Relaxed structures: Ag2Cu3Al2

One point defect at a time was put into Ag2Cu3Al2: Cu vacancy (next to 6 Al and 6 Cu); Cu vacancy (next to 3 Al and 9 Cu); C interstitial. The perfect cell has 28 atoms. Its lattice was held, and the atoms relaxed.

Ag2Cu3Al2 (R3m), relaxed in r2SCAN:
{"group": "R3m", "cell": {"a": 2.781, "c": 44.835}, "sites": [["Ag", "3a", 0, 0, 0.5739], ["Ag", "3a", 0, 0, 0.8522], ["Al", "3a", 0, 0, 0.2916], ["Al", "3a", 0, 0, 0.7156], ["Cu", "3a", 0, 0, 0.0033], ["Cu", "3a", 0, 0, 0.1367], ["Cu", "3a", 0, 0, 0.4268]]}

Ag2Cu3Al2 (R3m), relaxed in PBEsol:
{"group": "R3m", "cell": {"a": 2.772, "c": 44.429}, "sites": [["Ag", "3a", 0, 0, 0.1476], ["Ag", "3a", 0, 0, 0.4263], ["Al", "3a", 0, 0, 0.2844], ["Al", "3a", 0, 0, 0.7089], ["Cu", "3a", 0, 0, 0.5729], ["Cu", "3a", 0, 0, 0.8629], ["Cu", "3a", 0, 0, 0.9969]]}

Ag2Cu3Al2 (R3m), relaxed in r2SCAN+D3(BJ)-ATM:
{"group": "R3m", "cell": {"a": 2.77, "c": 44.692}, "sites": [["Ag", "3a", 0, 0, 0.1478], ["Ag", "3a", 0, 0, 0.4261], ["Al", "3a", 0, 0, 0.2845], ["Al", "3a", 0, 0, 0.7084], ["Cu", "3a", 0, 0, 0.5732], ["Cu", "3a", 0, 0, 0.8633], ["Cu", "3a", 0, 0, 0.9967]]}

A neutral Cu vacancy (next to 6 Al and 6 Cu) in Ag2Cu3Al2 (R3m), 28-atom cell, relaxed in r2SCAN:
{"group": "R3m", "cell": {"a": 5.561, "c": 44.835}, "sites": [["Ag", "3a", 0, 0, 0.1477], ["Ag", "3a", 0, 0, 0.425], ["Ag", "9b", 0.0001, 0.5001, 0.1479], ["Ag", "9b", 0.0009, 0.5005, 0.426], ["Al", "3a", 0, 0, 0.2858], ["Al", "3a", 0, 0, 0.7075], ["Al", "9b", 0.0017, 0.5008, 0.2848], ["Al", "9b", 0.0026, 0.5013, 0.7075], ["Cu", "3a", 0, 0, 0.5735], ["Cu", "3a", 0, 0, 0.864], ["Cu", "9b", 0.1667, 0.3335, 0.1968], ["Cu", "9b", 0.1673, 0.3347, 0.3299], ["Cu", "9b", 0.1694, 0.3388, 0.9069]]}

A neutral Cu vacancy (next to 6 Al and 6 Cu) in Ag2Cu3Al2 (R3m), 28-atom cell, relaxed in PBEsol:
{"group": "R3m", "cell": {"a": 5.544, "c": 44.429}, "sites": [["Ag", "3a", 0, 0, 0.5748], ["Ag", "3a", 0, 0, 0.8525], ["Ag", "9b", 0.1667, 0.3335, 0.1857], ["Ag", "9b", 0.1671, 0.3342, 0.9071], ["Al", "3a", 0, 0, 0.2918], ["Al", "3a", 0, 0, 0.7143], ["Al", "9b", 0.167, 0.3341, 0.0484], ["Al", "9b", 0.1683, 0.3365, 0.6255], ["Cu", "3a", 0, 0, 0.1365], ["Cu", "3a", 0, 0, 0.4266], ["Cu", "9b", 0.0007, 0.5004, 0.137], ["Cu", "9b", 0.0015, 0.5008, 0.0032], ["Cu", "9b", 0.0051, 0.5026, 0.4267]]}

A neutral Cu vacancy (next to 6 Al and 6 Cu) in Ag2Cu3Al2 (R3m), 28-atom cell, relaxed in r2SCAN+D3(BJ)-ATM:
{"group": "R3m", "cell": {"a": 5.54, "c": 44.692}, "sites": [["Ag", "3a", 0, 0, 0.575], ["Ag", "3a", 0, 0, 0.8523], ["Ag", "9b", 0.1667, 0.3335, 0.1855], ["Ag", "9b", 0.1671, 0.3342, 0.9074], ["Al", "3a", 0, 0, 0.2925], ["Al", "3a", 0, 0, 0.7142], ["Al", "9b", 0.1673, 0.3346, 0.0484], ["Al", "9b", 0.1681, 0.3362, 0.6259], ["Cu", "3a", 0, 0, 0.1361], ["Cu", "3a", 0, 0, 0.4264], ["Cu", "9b", 0.0003, 0.5001, 0.1365], ["Cu", "9b", 0.0012, 0.5006, 0.0034], ["Cu", "9b", 0.0049, 0.5025, 0.4264]]}

A neutral Cu vacancy (next to 3 Al and 9 Cu) in Ag2Cu3Al2 (R3m), 28-atom cell, relaxed in r2SCAN:
{"group": "R3m", "cell": {"a": 5.561, "c": 44.835}, "sites": [["Ag", "3a", 0, 0, 0.1489], ["Ag", "3a", 0, 0, 0.4261], ["Ag", "9b", 0.0006, 0.5003, 0.1483], ["Ag", "9b", 0.1668, 0.3335, 0.7597], ["Al", "3a", 0, 0, 0.2828], ["Al", "3a", 0, 0, 0.7082], ["Al", "9b", 0.0003, 0.5001, 0.7083], ["Al", "9b", 0.167, 0.334, 0.617], ["Cu", "3a", 0, 0, 0.8636], ["Cu", "3a", 0, 0, 0.9961], ["Cu", "9b", 0.0038, 0.5019, 0.9962], ["Cu", "9b", 0.0042, 0.5021, 0.573], ["Cu", "9b", 0.1719, 0.3438, 0.1979]]}

A neutral Cu vacancy (next to 3 Al and 9 Cu) in Ag2Cu3Al2 (R3m), 28-atom cell, relaxed in PBEsol:
{"group": "R3m", "cell": {"a": 5.544, "c": 44.429}, "sites": [["Ag", "3a", 0, 0, 0.5736], ["Ag", "3a", 0, 0, 0.8512], ["Ag", "9b", 0.0003, 0.5001, 0.5733], ["Ag", "9b", 0.167, 0.3339, 0.1852], ["Al", "3a", 0, 0, 0.2913], ["Al", "3a", 0, 0, 0.7171], ["Al", "9b", 0.1668, 0.3336, 0.0499], ["Al", "9b", 0.1669, 0.3338, 0.6245], ["Cu", "3a", 0, 0, 0.0038], ["Cu", "3a", 0, 0, 0.1369], ["Cu", "9b", 0.0115, 0.5057, 0.1359], ["Cu", "9b", 0.1683, 0.3366, 0.7607], ["Cu", "9b", 0.1684, 0.3368, 0.3369]]}

A neutral Cu vacancy (next to 3 Al and 9 Cu) in Ag2Cu3Al2 (R3m), 28-atom cell, relaxed in r2SCAN+D3(BJ)-ATM:
{"group": "R3m", "cell": {"a": 5.54, "c": 44.692}, "sites": [["Ag", "3a", 0, 0, 0.0739], ["Ag", "3a", 0, 0, 0.351], ["Ag", "9b", 0.0002, 0.5001, 0.0736], ["Ag", "9b", 0.167, 0.3339, 0.685], ["Al", "3a", 0, 0, 0.2171], ["Al", "3a", 0, 0, 0.7918], ["Al", "9b", 0.0002, 0.5001, 0.2164], ["Al", "9b", 0.1668, 0.3336, 0.125], ["Cu", "3a", 0, 0, 0.504], ["Cu", "3a", 0, 0, 0.6364], ["Cu", "9b", 0.011, 0.5055, 0.6354], ["Cu", "9b", 0.1684, 0.3367, 0.8371], ["Cu", "9b", 0.1686, 0.3372, 0.2603]]}

A neutral C interstitial in Ag2Cu3Al2 (R3m), 28-atom cell, relaxed in r2SCAN:
{"group": "R3m", "cell": {"a": 5.561, "c": 44.835}, "sites": [["Ag", "3a", 0, 0, 0.1357], ["Ag", "3a", 0, 0, 0.4129], ["Ag", "9b", 0.1667, 0.3335, 0.4676], ["Ag", "9b", 0.1672, 0.3344, 0.747], ["Al", "3a", 0, 0, 0.2738], ["Al", "3a", 0, 0, 0.6969], ["Al", "9b", 0.001, 0.5005, 0.6961], ["Al", "9b", 0.1673, 0.3346, 0.6065], ["C", "3a", 0, 0, 0.2023], ["Cu", "3a", 0, 0, 0.563], ["Cu", "3a", 0, 0, 0.85], ["Cu", "3a", 0, 0, 0.9846], ["Cu", "9b", 0.0075, 0.5037, 0.5616], ["Cu", "9b", 0.1682, 0.3365, 0.3185], ["Cu", "9b", 0.1808, 0.3616, 0.184]]}

A neutral C interstitial in Ag2Cu3Al2 (R3m), 28-atom cell, relaxed in PBEsol:
{"group": "R3m", "cell": {"a": 5.544, "c": 44.429}, "sites": [["Ag", "3a", 0, 0, 0.5869], ["Ag", "3a", 0, 0, 0.8644], ["Ag", "9b", 0.0012, 0.5006, 0.5861], ["Ag", "9b", 0.1667, 0.3335, 0.1992], ["Al", "3a", 0, 0, 0.3027], ["Al", "3a", 0, 0, 0.7266], ["Al", "9b", 0.001, 0.5005, 0.7268], ["Al", "9b", 0.1672, 0.3343, 0.6367], ["C", "3a", 0, 0, 0.7971], ["Cu", "3a", 0, 0, 0.0152], ["Cu", "3a", 0, 0, 0.1507], ["Cu", "3a", 0, 0, 0.4373], ["Cu", "9b", 0.0027, 0.5014, 0.0147], ["Cu", "9b", 0.0258, 0.5129, 0.1497], ["Cu", "9b", 0.1722, 0.3445, 0.7721]]}

A neutral C interstitial in Ag2Cu3Al2 (R3m), 28-atom cell, relaxed in r2SCAN+D3(BJ)-ATM:
{"group": "R3m", "cell": {"a": 5.54, "c": 44.692}, "sites": [["Ag", "3a", 0, 0, 0.0699], ["Ag", "3a", 0, 0, 0.347], ["Ag", "9b", 0.0002, 0.5001, 0.3485], ["Ag", "9b", 0.0011, 0.5006, 0.0691], ["Al", "3a", 0, 0, 0.209], ["Al", "3a", 0, 0, 0.7859], ["Al", "9b", 0.0012, 0.5006, 0.2096], ["Al", "9b", 0.1671, 0.3343, 0.1199], ["C", "3a", 0, 0, 0.2804], ["Cu", "3a", 0, 0, 0.4981], ["Cu", "3a", 0, 0, 0.6328], ["Cu", "3a", 0, 0, 0.9197], ["Cu", "9b", 0.0029, 0.5014, 0.4976], ["Cu", "9b", 0.0285, 0.5143, 0.6322], ["Cu", "9b", 0.1707, 0.3413, 0.2545]]}
